Relaxed structures from a DFT study of interstitial Ti in C (Fd-3m)

They can include metastable forms and reference structures, such as a clean host or a free molecule. Learned potentials proposed many of the starting structures, and made any amorphous part.

A periodic cell (C128Ti), relaxed in DD-RSH-CAM:
129
Lattice="7.1195 -7.1195 0 7.1195 0 7.1195 0 -7.1195 7.1195" pbc="T T T"
C 6.45 -5.989 1.179
C 4.87 -4.02 1.314
C 3.1 -2.222 1.329
C 1.302 -0.451 1.315
C 7.547 -8.451 2.222
C 5.738 -6.7 2.221
C 3.989 -4.891 2.222
C 2.209 -3.111 2.222
C 6.67 -7.551 3.111
C 4.891 -5.771 3.11
C 8.484 -5.741 3.149
C 3.099 -4.004 3.112
C 6.702 -3.958 3.15
C 1.318 -2.222 3.111
C 4.881 -2.235 3.099
C 3.088 -0.441 3.1
C 7.548 -10.232 4.002
C 9.322 -8.453 4
C 5.788 -8.438 4.015
C 4.001 -6.651 4.015
C 7.556 -6.651 4.003
C 2.208 -4.892 4.003
C 5.789 -4.883 4.003
C 3.987 -3.119 4
C 6.671 -9.343 4.902
C 8.439 -7.56 4.894
C 4.893 -7.548 4.905
C 3.099 -5.771 4.903
C 6.669 -5.773 4.896
C 10.215 -5.782 4.892
C 1.302 -4.019 4.882
C 4.882 -4.003 4.894
C 8.454 -3.989 4.912
C 3.088 -2.235 4.893
C 6.661 -2.226 4.893
C 4.852 -0.47 4.864
C 7.452 -12.105 5.613
C 5.739 -10.232 5.753
C 9.319 -10.24 5.81
C 7.556 -8.451 5.803
C 11.094 -8.465 5.777
C 4.002 -8.439 5.802
C 2.21 -6.701 5.753
C 5.778 -6.662 5.791
C 9.324 -6.672 5.782
C 3.989 -4.883 5.803
C 7.555 -4.885 5.789
C 5.769 -3.115 5.782
C 6.452 -11.275 6.464
C 1.167 -5.991 6.462
C 11.908 -5.837 6.616
C 6.603 -0.533 6.617
C 4.891 -9.343 6.683
C 8.485 -9.304 6.713
C 3.099 -7.551 6.683
C 6.669 -7.556 6.68
C 10.215 -7.562 6.672
C 4.885 -5.773 6.681
C 8.441 -5.778 6.675
C 3.138 -3.958 6.713
C 6.664 -4 6.675
C 10.216 -4.003 6.672
C 4.881 -2.227 6.672
C 8.439 -2.224 6.673
C 7.452 -13.959 7.468
C 5.601 -12.103 7.469
C 12.865 -8.482 7.549
C 11.076 -6.693 7.55
Ti 7.633 -11.928 7.645
C 3.989 -10.232 7.562
C 11.145 -10.193 7.577
C 2.207 -8.45 7.562
C 5.789 -8.451 7.57
C 9.366 -8.415 7.577
C 3.989 -6.65 7.57
C 7.555 -6.665 7.569
C 5.776 -4.885 7.569
C 9.327 -4.89 7.564
C 7.55 -3.112 7.564
C 9.525 -11.803 7.77
C 7.756 -10.035 7.768
C 6.702 -9.304 8.495
C 10.286 -9.277 8.49
C 4.882 -7.559 8.45
C 11.982 -7.578 8.453
C 8.454 -7.542 8.465
C 6.664 -5.779 8.453
C 10.216 -5.781 8.451
C 3.138 -5.741 8.495
C 4.9 -3.989 8.465
C 8.441 -4 8.453
C 6.66 -2.224 8.451
C 8.686 -10.88 8.693
C 9.319 -13.763 9.332
C 5.796 -10.241 9.332
C 12.901 -10.223 9.35
C 3.987 -8.453 9.335
C 5.769 -6.671 9.338
C 9.335 -6.658 9.35
C 7.55 -4.89 9.342
C 11.145 -11.996 9.38
C 7.564 -8.416 9.38
C 11.137 -8.421 9.36
C 7.756 -11.805 9.538
C 9.474 -10.087 9.487
C 12.025 -9.324 10.249
C 6.661 -7.561 10.227
C 10.237 -7.536 10.249
C 4.88 -5.782 10.226
C 8.439 -5.781 10.229
C 6.66 -4.003 10.229
C 10.286 -11.082 10.297
C 8.479 -9.277 10.297
C 11.094 -13.796 11.108
C 12.865 -12.023 11.091
C 5.763 -8.466 11.107
C 7.535 -6.694 11.091
C 9.366 -11.996 11.158
C 7.564 -10.194 11.158
C 11.138 -10.212 11.153
C 9.345 -8.422 11.151
C 6.602 -5.837 11.92
C 11.982 -11.12 11.995
C 10.236 -9.324 12.037
C 8.441 -7.578 11.995
C 12.84 -13.837 12.855
C 11.076 -12.023 12.88
C 9.335 -10.224 12.915
C 7.535 -8.482 12.879

A periodic cell (C128Ti, charge -1, net moment 1 μB), relaxed in DD-RSH-CAM:
129
Lattice="7.1195 -7.1195 0 7.1195 0 7.1195 0 -7.1195 7.1195" pbc="T T T"
C 4.903 -3.995 1.347
C 3.108 -2.251 1.311
C 1.331 -0.448 1.336
C 6.706 -5.771 1.372
C 7.552 -8.461 2.225
C 5.793 -6.673 2.236
C 4.008 -4.894 2.227
C 2.213 -3.125 2.224
C 3.003 -0.55 3.007
C 6.677 -7.562 3.121
C 4.9 -5.783 3.118
C 8.453 -5.784 3.114
C 3.115 -4.013 3.112
C 6.68 -4.004 3.115
C 4.907 -2.278 3.066
C 1.319 -2.235 3.118
C 7.578 -10.218 4.01
C 9.307 -8.479 3.986
C 5.786 -8.447 4.008
C 4.007 -6.671 4.005
C 7.564 -6.669 4.006
C 2.23 -4.893 4.009
C 5.785 -4.894 4.005
C 4.002 -3.132 3.99
C 4.759 -0.702 4.618
C 6.685 -9.324 4.905
C 4.897 -7.559 4.895
C 8.46 -7.548 4.89
C 3.12 -5.783 4.896
C 6.673 -5.78 4.896
C 1.362 -3.987 4.91
C 4.895 -4.007 4.89
C 8.421 -3.973 4.884
C 3.09 -2.251 4.884
C 6.678 -2.231 4.883
C 10.03 -5.58 5.02
C 11.102 -8.484 5.716
C 7.637 -11.971 5.833
C 5.784 -10.187 5.821
C 9.35 -10.233 5.781
C 4.003 -8.447 5.784
C 7.575 -8.437 5.784
C 2.231 -6.671 5.789
C 5.785 -6.671 5.784
C 9.314 -6.628 5.803
C 4.008 -4.895 5.784
C 7.55 -4.885 5.788
C 5.783 -3.114 5.777
C 10.264 -7.535 6.641
C 6.696 -11.095 6.704
C 4.897 -9.329 6.686
C 8.472 -9.328 6.672
C 3.114 -7.566 6.669
C 6.68 -7.559 6.673
C 1.369 -5.774 6.699
C 4.895 -5.787 6.672
C 8.43 -5.781 6.698
C 3.124 -4.003 6.675
C 6.664 -4.004 6.675
C 10.189 -3.934 6.734
C 4.896 -2.218 6.651
C 8.439 -2.213 6.67
C 6.738 -0.473 6.721
C 12.191 -5.829 6.871
C 5.787 -8.462 7.548
C 4.002 -6.686 7.55
C 7.6 -13.802 7.599
C 5.817 -11.971 7.631
C 9.354 -12.014 7.568
C 3.998 -10.224 7.577
C 7.583 -10.214 7.574
C 11.131 -10.234 7.561
C 2.216 -8.459 7.558
C 12.906 -8.461 7.566
C 9.367 -8.435 7.551
C 7.56 -6.666 7.571
C 11.165 -6.677 7.588
C 5.782 -4.901 7.566
C 9.327 -4.886 7.586
C 7.553 -3.118 7.567
C 10.248 -9.337 8.448
C 4.901 -7.606 8.408
C 8.468 -7.556 8.449
C 3.093 -5.796 8.433
C 8.469 -11.119 8.461
C 6.684 -9.34 8.454
C 12.022 -7.575 8.471
C 6.676 -5.795 8.451
C 10.246 -5.779 8.456
C 4.892 -4.027 8.462
C 8.44 -4.011 8.468
C 6.663 -2.236 8.458
C 9.309 -13.814 9.321
C 11.097 -12.071 9.322
C 5.787 -10.252 9.329
C 9.359 -10.231 9.344
C 3.978 -8.52 9.279
C 11.133 -8.452 9.346
C 7.581 -8.449 9.341
C 5.802 -6.718 9.281
C 9.351 -6.668 9.345
C 7.579 -12.012 9.361
C 12.896 -10.243 9.353
C 7.555 -4.901 9.356
C 4.762 -6.032 10.016
C 10.241 -11.136 10.236
C 8.463 -9.34 10.234
C 12.013 -9.332 10.229
C 6.683 -7.573 10.228
C 10.239 -7.559 10.234
C 8.457 -5.784 10.242
C 6.696 -3.983 10.247
C 4.032 -7.036 10.78
C 9.293 -11.981 11.116
C 7.555 -10.223 11.126
C 11.126 -10.198 11.112
C 5.808 -8.532 11.071
C 9.344 -8.444 11.125
C 7.573 -6.663 11.144
C 13.053 -11.838 11.25
Ti 11.918 -13.053 11.996
C 12.022 -10.984 12.036
C 10.226 -9.326 12.014
C 8.458 -7.56 12.019
C 6.816 -5.717 12.111
C 10.893 -11.828 12.907
C 9.31 -10.198 12.913
C 7.564 -8.457 12.904
C 13.127 -13.687 13.176

A periodic cell (C128Ti, charge -2), relaxed in DD-RSH-CAM:
129
Lattice="7.1195 -7.1195 0 7.1195 0 7.1195 0 -7.1195 7.1195" pbc="T T T"
C 4.903 -3.997 1.341
C 3.109 -2.255 1.307
C 1.331 -0.448 1.333
C 6.705 -5.769 1.368
C 7.553 -8.461 2.223
C 5.792 -6.673 2.233
C 4.008 -4.895 2.224
C 2.215 -3.127 2.221
C 3.002 -0.55 3.016
C 6.675 -7.562 3.119
C 4.899 -5.784 3.116
C 8.446 -5.784 3.111
C 3.116 -4.014 3.111
C 6.678 -4.004 3.114
C 4.905 -2.274 3.07
C 1.325 -2.233 3.117
C 7.587 -10.212 4.004
C 9.307 -8.481 3.986
C 5.789 -8.446 4.008
C 4.007 -6.672 4.005
C 7.561 -6.671 4.005
C 2.231 -4.892 4.008
C 5.784 -4.894 4.004
C 4.003 -3.13 3.99
C 4.769 -0.666 4.632
C 6.694 -9.317 4.91
C 4.898 -7.561 4.896
C 8.451 -7.558 4.892
C 3.12 -5.784 4.896
C 6.671 -5.782 4.895
C 1.366 -3.985 4.909
C 4.894 -4.007 4.89
C 8.415 -3.973 4.882
C 3.095 -2.246 4.884
C 6.674 -2.227 4.881
C 9.984 -5.611 5.018
C 11.107 -8.476 5.716
C 7.64 -11.972 5.83
C 5.796 -10.175 5.831
C 9.354 -10.231 5.781
C 4.005 -8.449 5.785
C 7.575 -8.437 5.784
C 2.231 -6.671 5.788
C 5.784 -6.673 5.785
C 9.294 -6.651 5.799
C 4.008 -4.896 5.785
C 7.546 -4.888 5.788
C 5.782 -3.113 5.777
C 10.262 -7.539 6.642
C 6.7 -11.092 6.707
C 4.9 -9.33 6.689
C 8.474 -9.33 6.674
C 3.116 -7.566 6.668
C 6.678 -7.562 6.675
C 1.37 -5.772 6.699
C 4.894 -5.789 6.674
C 8.422 -5.789 6.699
C 3.125 -4.003 6.677
C 6.663 -4.006 6.675
C 10.179 -3.943 6.724
C 4.896 -2.218 6.652
C 8.439 -2.214 6.666
C 6.732 -0.47 6.709
C 12.203 -5.848 6.873
C 7.597 -13.802 7.593
C 5.816 -11.976 7.626
C 9.356 -12.017 7.57
C 3.999 -10.232 7.567
C 7.586 -10.217 7.577
C 11.133 -10.237 7.564
C 2.216 -8.46 7.555
C 5.784 -8.466 7.55
C 12.907 -8.46 7.563
C 9.368 -8.438 7.553
C 4.003 -6.688 7.553
C 7.554 -6.669 7.575
C 11.17 -6.68 7.587
C 5.781 -4.903 7.569
C 9.321 -4.889 7.586
C 7.553 -3.118 7.565
C 4.905 -7.609 8.409
C 8.467 -7.559 8.45
C 3.097 -5.795 8.438
C 8.473 -11.121 8.464
C 6.686 -9.342 8.455
C 10.25 -9.341 8.451
C 12.019 -7.578 8.469
C 6.672 -5.799 8.456
C 10.247 -5.781 8.453
C 4.894 -4.032 8.468
C 8.439 -4.016 8.466
C 6.663 -2.234 8.454
C 9.31 -13.814 9.322
C 11.106 -12.084 9.332
C 5.784 -10.25 9.329
C 3.977 -8.52 9.281
C 7.581 -8.452 9.344
C 11.136 -8.453 9.345
C 5.796 -6.726 9.285
C 9.351 -6.669 9.344
C 7.577 -12.014 9.359
C 9.365 -10.236 9.351
C 12.901 -10.242 9.35
C 7.555 -4.901 9.353
C 4.763 -6.058 10.027
C 10.251 -11.144 10.246
C 8.464 -9.343 10.235
C 12.014 -9.329 10.225
C 6.682 -7.572 10.228
C 10.24 -7.561 10.233
C 8.457 -5.783 10.24
C 6.708 -3.978 10.239
C 4.026 -7.023 10.79
C 9.278 -11.986 11.116
C 7.55 -10.221 11.126
C 11.145 -10.197 11.116
C 5.801 -8.52 11.074
C 9.346 -8.447 11.126
C 7.568 -6.657 11.144
C 13.077 -11.762 11.28
Ti 11.907 -12.971 11.983
C 12.112 -10.939 12.001
C 10.234 -9.331 12.015
C 8.456 -7.559 12.016
C 6.813 -5.709 12.108
C 10.817 -11.893 12.913
C 9.31 -10.2 12.91
C 7.563 -8.457 12.901
C 13.116 -13.678 13.168

A periodic cell (C128Ti, charge +4), relaxed in DD-RSH-CAM:
129
Lattice="7.1195 -7.1195 0 7.1195 0 7.1195 0 -7.1195 7.1195" pbc="T T T"
C 3.114 -2.226 1.334
C 1.337 -0.45 1.334
C 6.688 -5.791 1.36
C 4.892 -3.995 1.358
C 7.564 -8.453 2.227
C 5.784 -6.677 2.237
C 4.003 -4.896 2.236
C 2.229 -3.118 2.226
C 3.053 -0.511 3.049
C 6.674 -7.564 3.116
C 4.896 -5.786 3.121
C 8.43 -5.791 3.102
C 3.119 -4.007 3.116
C 6.672 -4.008 3.118
C 1.337 -2.226 3.109
C 4.892 -2.249 3.104
C 7.587 -10.213 4.007
C 9.323 -8.476 4.008
C 5.784 -8.443 4.003
C 4.005 -6.674 4.005
C 7.552 -6.677 4.003
C 2.237 -4.895 4.003
C 5.782 -4.897 4.006
C 4.003 -3.127 4.004
C 6.687 -9.321 4.889
C 4.896 -7.558 4.894
C 8.431 -7.577 4.889
C 3.123 -5.785 4.894
C 6.669 -5.785 4.894
C 10.032 -5.785 4.893
C 1.36 -3.995 4.89
C 4.896 -4.012 4.894
C 8.431 -3.994 4.899
C 6.687 -2.25 4.899
C 3.105 -2.248 4.89
C 4.897 -0.642 4.898
C 7.612 -11.998 5.8
C 5.799 -10.185 5.799
C 9.346 -10.237 5.787
C 7.561 -8.453 5.787
C 11.106 -8.502 5.801
C 4.004 -8.443 5.783
C 2.237 -6.676 5.784
C 5.782 -6.673 5.782
C 9.294 -6.691 5.8
C 4.006 -4.896 5.782
C 7.552 -4.894 5.785
C 5.784 -3.127 5.785
C 6.676 -11.124 6.675
C 4.892 -9.322 6.684
C 8.455 -9.346 6.672
C 3.119 -7.563 6.671
C 6.672 -7.562 6.671
C 10.232 -7.568 6.677
C 1.36 -5.79 6.684
C 4.896 -5.785 6.667
C 8.431 -5.781 6.686
C 3.118 -4.009 6.671
C 6.674 -4.007 6.672
C 10.173 -3.941 6.737
C 4.901 -2.25 6.686
C 8.457 -2.225 6.678
C 6.741 -0.509 6.737
C 12.02 -5.79 6.868
C 7.587 -13.792 7.586
C 5.799 -12 7.614
C 9.345 -12.012 7.561
C 4.01 -10.214 7.585
C 7.565 -10.232 7.566
C 11.119 -10.238 7.561
C 2.228 -8.453 7.562
C 5.786 -8.453 7.561
C 9.338 -8.459 7.568
C 12.902 -8.477 7.586
C 4.004 -6.676 7.552
C 7.56 -6.678 7.561
C 11.107 -6.692 7.61
C 5.785 -4.894 7.551
C 9.323 -4.899 7.585
C 7.563 -3.118 7.561
C 4.892 -7.576 8.43
C 3.105 -5.79 8.43
C 6.687 -5.78 8.429
C 4.901 -3.994 8.43
C 8.454 -11.126 8.453
C 6.673 -9.345 8.454
C 10.236 -9.345 8.454
C 8.455 -7.563 8.454
C 12.021 -7.578 8.478
C 10.225 -5.781 8.476
C 8.457 -4 8.454
C 6.683 -2.226 8.454
C 9.323 -13.791 9.322
C 7.561 -12.011 9.346
C 11.106 -11.998 9.296
C 5.786 -10.238 9.346
C 9.338 -10.231 9.34
C 12.902 -10.214 9.322
C 4.01 -8.477 9.322
C 7.565 -8.458 9.341
C 11.119 -8.453 9.346
C 5.799 -6.69 9.294
C 9.346 -6.678 9.346
C 7.586 -4.898 9.322
C 4.897 -5.781 10.038
C 10.233 -11.123 10.231
C 8.455 -9.344 10.235
C 12.021 -9.322 10.222
C 6.675 -7.566 10.233
C 10.238 -7.562 10.236
C 8.479 -5.78 10.223
C 6.741 -3.943 10.172
C 10.995 -13.926 10.99
C 13.037 -11.885 10.999
C 9.294 -11.998 11.107
C 7.561 -10.237 11.12
C 11.107 -10.188 11.106
C 5.799 -8.505 11.109
C 9.346 -8.453 11.121
C 7.611 -6.69 11.108
Ti 12.001 -12.91 12.012
C 12.018 -10.933 12.009
C 10.225 -9.323 12.017
C 8.479 -7.576 12.018
C 6.863 -5.784 12.014
C 9.323 -10.214 12.899
C 7.586 -8.477 12.9
C 13.039 -13.921 13.034
C 11 -11.882 13.032

A periodic cell (C128Ti, charge -4), relaxed in DD-RSH-CAM:
129
Lattice="7.1195 -7.1195 0 7.1195 0 7.1195 0 -7.1195 7.1195" pbc="T T T"
C 4.902 -3.999 1.337
C 3.111 -2.259 1.301
C 1.329 -0.443 1.33
C 6.703 -5.761 1.366
C 7.554 -8.457 2.22
C 5.791 -6.671 2.229
C 4.008 -4.892 2.219
C 2.211 -3.124 2.219
C 3.006 -0.54 3.021
C 6.671 -7.56 3.117
C 4.9 -5.784 3.115
C 8.444 -5.783 3.116
C 3.117 -4.013 3.107
C 6.677 -4.002 3.114
C 4.904 -2.267 3.07
C 1.331 -2.225 3.116
C 7.601 -10.205 3.996
C 9.306 -8.474 3.986
C 5.792 -8.45 4.008
C 4.011 -6.676 4.005
C 7.556 -6.673 4.006
C 2.234 -4.891 4.006
C 5.783 -4.896 4.003
C 4.002 -3.126 3.988
C 4.761 -0.642 4.634
C 6.706 -9.31 4.917
C 4.9 -7.567 4.896
C 8.437 -7.568 4.898
C 3.123 -5.785 4.894
C 6.667 -5.782 4.898
C 1.375 -3.98 4.907
C 4.893 -4.005 4.888
C 8.414 -3.976 4.889
C 3.099 -2.239 4.883
C 6.67 -2.222 4.881
C 9.949 -5.64 5.058
C 11.106 -8.464 5.717
C 7.65 -11.972 5.829
C 5.823 -10.172 5.81
C 9.359 -10.228 5.78
C 4.01 -8.465 5.786
C 7.577 -8.438 5.784
C 2.234 -6.674 5.787
C 5.782 -6.678 5.784
C 9.264 -6.683 5.801
C 4.009 -4.895 5.785
C 7.536 -4.889 5.792
C 5.779 -3.11 5.776
C 10.662 -4.893 5.919
C 10.256 -7.542 6.638
C 6.713 -11.095 6.704
C 4.905 -9.348 6.676
C 8.476 -9.329 6.677
C 3.118 -7.574 6.665
C 6.675 -7.567 6.677
C 1.372 -5.772 6.696
C 4.894 -5.791 6.674
C 8.407 -5.794 6.704
C 3.126 -4.002 6.676
C 6.658 -4.005 6.674
C 10.141 -3.958 6.75
C 4.894 -2.211 6.65
C 8.427 -2.206 6.663
C 6.727 -0.452 6.695
C 12.207 -5.84 6.866
C 5.781 -8.476 7.546
C 7.595 -13.799 7.589
C 5.821 -11.978 7.623
C 9.356 -12.018 7.569
C 3.988 -10.245 7.56
C 7.591 -10.22 7.579
C 11.135 -10.234 7.564
C 2.212 -8.459 7.553
C 9.371 -8.441 7.556
C 12.905 -8.449 7.555
C 4.002 -6.691 7.553
C 7.543 -6.669 7.578
C 11.169 -6.668 7.575
C 5.778 -4.903 7.569
C 9.302 -4.875 7.611
C 7.545 -3.112 7.566
C 4.903 -7.61 8.41
C 3.095 -5.793 8.437
C 10.242 -5.774 8.447
C 6.66 -2.228 8.446
C 8.475 -11.121 8.469
C 6.69 -9.345 8.453
C 10.251 -9.344 8.454
C 8.467 -7.561 8.452
C 12.018 -7.568 8.461
C 6.667 -5.798 8.459
C 4.893 -4.027 8.467
C 8.418 -4.013 8.477
C 9.305 -13.811 9.323
C 11.102 -12.081 9.331
C 5.782 -10.251 9.327
C 12.907 -10.241 9.343
C 3.972 -8.516 9.282
C 7.581 -8.452 9.347
C 11.142 -8.454 9.341
C 5.784 -6.721 9.288
C 9.355 -6.671 9.341
C 7.56 -4.894 9.349
C 7.577 -12.013 9.363
C 9.37 -10.242 9.357
C 4.745 -6.05 10.021
C 8.467 -9.348 10.238
C 12.016 -9.335 10.224
C 6.682 -7.568 10.23
C 10.244 -7.568 10.232
C 8.462 -5.783 10.236
C 6.744 -3.977 10.221
C 10.261 -11.16 10.258
C 4.01 -6.991 10.816
C 9.283 -12 11.128
C 7.548 -10.222 11.13
C 11.179 -10.231 11.125
C 5.791 -8.508 11.077
C 9.358 -8.462 11.13
C 7.577 -6.658 11.139
C 13.152 -11.765 11.247
C 12.237 -10.915 11.925
Ti 11.91 -12.895 11.988
C 10.249 -9.362 12.024
C 8.463 -7.563 12.015
C 6.827 -5.696 12.088
C 9.31 -10.202 12.921
C 7.559 -8.449 12.902
C 13.116 -13.657 13.146

A periodic cell (C128Ti, charge -3, net moment 1 μB), relaxed in DD-RSH-CAM:
129
Lattice="7.1195 -7.1195 0 7.1195 0 7.1195 0 -7.1195 7.1195" pbc="T T T"
C 4.903 -4 1.335
C 3.111 -2.256 1.304
C 1.331 -0.445 1.332
C 6.706 -5.764 1.368
C 7.554 -8.459 2.221
C 5.792 -6.672 2.231
C 4.008 -4.894 2.22
C 2.214 -3.125 2.22
C 3.006 -0.538 3.022
C 6.673 -7.562 3.117
C 4.899 -5.784 3.114
C 8.441 -5.784 3.112
C 3.118 -4.012 3.108
C 6.675 -4.003 3.113
C 4.905 -2.268 3.07
C 1.331 -2.228 3.115
C 7.598 -10.209 4
C 9.307 -8.476 3.986
C 5.792 -8.449 4.008
C 4.01 -6.675 4.005
C 7.556 -6.674 4.005
C 2.234 -4.891 4.006
C 5.782 -4.895 4.003
C 4.003 -3.127 3.989
C 4.757 -0.65 4.635
C 6.706 -9.312 4.914
C 4.899 -7.565 4.895
C 8.442 -7.567 4.896
C 3.122 -5.785 4.894
C 6.668 -5.783 4.897
C 1.373 -3.982 4.908
C 4.894 -4.006 4.889
C 8.41 -3.976 4.885
C 3.097 -2.242 4.885
C 6.67 -2.221 4.881
C 9.95 -5.642 5.034
C 11.105 -8.469 5.716
C 7.648 -11.971 5.828
C 5.818 -10.174 5.819
C 9.357 -10.229 5.781
C 4.008 -8.458 5.785
C 7.577 -8.438 5.784
C 2.234 -6.672 5.788
C 5.782 -6.676 5.785
C 9.275 -6.677 5.801
C 4.009 -4.896 5.784
C 7.54 -4.889 5.791
C 5.779 -3.11 5.776
C 10.258 -7.543 6.643
C 6.708 -11.093 6.706
C 4.903 -9.343 6.681
C 8.476 -9.331 6.677
C 3.118 -7.571 6.667
C 6.676 -7.566 6.677
C 1.373 -5.771 6.697
C 4.894 -5.79 6.674
C 8.412 -5.794 6.704
C 3.126 -4.003 6.677
C 6.659 -4.004 6.675
C 10.142 -3.944 6.732
C 4.894 -2.213 6.65
C 8.429 -2.207 6.663
C 6.734 -0.458 6.701
C 12.213 -5.855 6.876
C 5.782 -8.471 7.549
C 7.599 -13.8 7.591
C 5.819 -11.981 7.625
C 9.358 -12.018 7.57
C 3.993 -10.241 7.557
C 7.59 -10.219 7.579
C 11.134 -10.235 7.564
C 2.214 -8.459 7.554
C 12.907 -8.454 7.557
C 9.369 -8.442 7.557
C 4.003 -6.69 7.553
C 7.548 -6.671 7.578
C 11.173 -6.675 7.577
C 5.78 -4.903 7.57
C 9.304 -4.882 7.6
C 7.549 -3.115 7.565
C 4.905 -7.609 8.412
C 3.098 -5.795 8.438
C 10.246 -5.779 8.447
C 6.661 -2.23 8.449
C 8.476 -11.122 8.468
C 6.687 -9.343 8.455
C 10.25 -9.343 8.456
C 8.467 -7.562 8.452
C 12.016 -7.575 8.466
C 6.67 -5.799 8.459
C 4.894 -4.029 8.467
C 8.43 -4.015 8.471
C 9.308 -13.812 9.323
C 11.106 -12.082 9.331
C 5.782 -10.25 9.327
C 12.906 -10.242 9.346
C 3.974 -8.515 9.283
C 7.58 -8.452 9.347
C 11.141 -8.455 9.345
C 5.791 -6.721 9.292
C 9.354 -6.671 9.342
C 7.561 -4.898 9.348
C 7.576 -12.015 9.361
C 9.369 -10.242 9.357
C 4.758 -6.045 10.032
C 8.466 -9.346 10.238
C 12.016 -9.334 10.225
C 6.681 -7.568 10.231
C 10.243 -7.566 10.233
C 8.461 -5.784 10.237
C 6.732 -3.979 10.223
C 10.257 -11.156 10.256
C 4.015 -6.991 10.808
C 9.272 -11.998 11.12
C 7.547 -10.221 11.128
C 11.17 -10.22 11.124
C 5.79 -8.508 11.078
C 9.354 -8.456 11.129
C 7.574 -6.658 11.142
C 13.121 -11.766 11.253
Ti 11.909 -12.918 12.005
C 12.206 -10.924 11.951
C 10.244 -9.349 12.021
C 8.461 -7.562 12.015
C 6.825 -5.704 12.099
C 9.302 -10.196 12.917
C 7.561 -8.451 12.902
C 10.684 -11.94 12.953
C 13.127 -13.667 13.153

A periodic cell (C128Ti, charge +3, net moment 1 μB), relaxed in DD-RSH-CAM:
129
Lattice="7.1195 -7.1195 0 7.1195 0 7.1195 0 -7.1195 7.1195" pbc="T T T"
C 3.108 -2.241 1.323
C 1.322 -0.455 1.323
C 6.683 -5.786 1.352
C 4.896 -3.999 1.352
C 7.556 -8.457 2.223
C 5.783 -6.675 2.232
C 4.005 -4.897 2.233
C 2.223 -3.124 2.223
C 3.019 -0.544 3.027
C 6.672 -7.564 3.115
C 4.896 -5.786 3.12
C 8.43 -5.794 3.101
C 3.119 -4.01 3.115
C 6.673 -4.008 3.119
C 4.888 -2.251 3.103
C 1.337 -2.226 3.109
C 7.605 -10.194 4.01
C 9.312 -8.486 3.999
C 5.787 -8.442 4.007
C 4.006 -6.674 4.007
C 7.551 -6.677 4.003
C 2.238 -4.892 4.007
C 5.782 -4.897 4.007
C 4.002 -3.128 4.003
C 6.698 -9.31 4.9
C 4.897 -7.559 4.895
C 8.435 -7.576 4.889
C 3.123 -5.785 4.896
C 6.67 -5.786 4.895
C 10.059 -5.815 4.874
C 1.372 -3.984 4.9
C 4.895 -4.012 4.896
C 8.436 -4 4.898
C 3.106 -2.245 4.889
C 6.681 -2.245 4.899
C 4.869 -0.617 4.88
C 7.637 -11.982 5.831
C 5.816 -10.16 5.832
C 9.354 -10.23 5.793
C 11.105 -8.494 5.798
C 4.005 -8.447 5.784
C 7.568 -8.444 5.793
C 2.233 -6.674 5.784
C 5.782 -6.673 5.785
C 9.303 -6.693 5.798
C 4.006 -4.897 5.785
C 7.553 -4.897 5.787
C 5.783 -3.126 5.787
C 6.693 -11.107 6.696
C 4.9 -9.318 6.693
C 8.461 -9.339 6.681
C 3.114 -7.568 6.666
C 6.674 -7.559 6.677
C 10.234 -7.567 6.677
C 1.363 -5.782 6.692
C 4.894 -5.787 6.67
C 8.435 -5.783 6.684
C 3.122 -4.007 6.677
C 6.671 -4.01 6.675
C 10.195 -3.962 6.719
C 4.898 -2.245 6.685
C 8.454 -2.229 6.672
C 6.72 -0.487 6.716
C 12.024 -5.778 6.8
C 3.996 -6.683 7.545
C 7.578 -13.791 7.579
C 5.802 -11.996 7.605
C 9.343 -12.012 7.562
C 4.009 -10.222 7.578
C 7.574 -10.223 7.582
C 11.123 -10.24 7.57
C 2.221 -8.46 7.555
C 5.785 -8.455 7.562
C 9.343 -8.455 7.574
C 12.899 -8.47 7.579
C 7.558 -6.675 7.57
C 11.114 -6.684 7.595
C 5.781 -4.898 7.56
C 9.329 -4.901 7.578
C 7.56 -3.121 7.561
C 4.887 -7.598 8.416
C 3.083 -5.795 8.416
C 6.671 -5.782 8.446
C 4.899 -4.009 8.446
C 8.46 -11.124 8.462
C 6.676 -9.34 8.462
C 10.24 -9.346 8.46
C 8.454 -7.56 8.461
C 12.018 -7.571 8.469
C 10.23 -5.784 8.469
C 8.454 -4.008 8.453
C 6.675 -2.228 8.452
C 9.303 -13.805 9.308
C 7.56 -12.012 9.347
C 11.085 -12.022 9.289
C 5.786 -10.238 9.347
C 12.903 -10.222 9.336
C 3.994 -8.496 9.308
C 11.123 -8.452 9.348
C 5.774 -6.713 9.288
C 9.347 -6.675 9.348
C 7.577 -4.896 9.336
C 9.345 -10.232 9.35
C 7.565 -8.453 9.351
C 4.749 -5.93 9.973
C 10.239 -11.134 10.238
C 8.456 -9.343 10.241
C 12.023 -9.327 10.228
C 6.665 -7.561 10.24
C 10.239 -7.562 10.238
C 8.474 -5.779 10.228
C 6.752 -3.931 10.195
C 10.951 -13.966 10.942
C 9.299 -12.007 11.112
C 7.561 -10.237 11.124
C 11.127 -10.198 11.117
C 5.791 -8.5 11.113
C 9.347 -8.452 11.124
C 7.602 -6.672 11.118
C 13.151 -11.77 11.17
Ti 12.022 -12.89 11.845
C 12.07 -10.927 12.049
C 10.232 -9.332 12.016
C 8.47 -7.569 12.016
C 6.871 -5.735 12.05
C 9.332 -10.225 12.898
C 7.576 -8.469 12.899
C 13.016 -13.848 13.03
C 11.074 -11.907 13.033
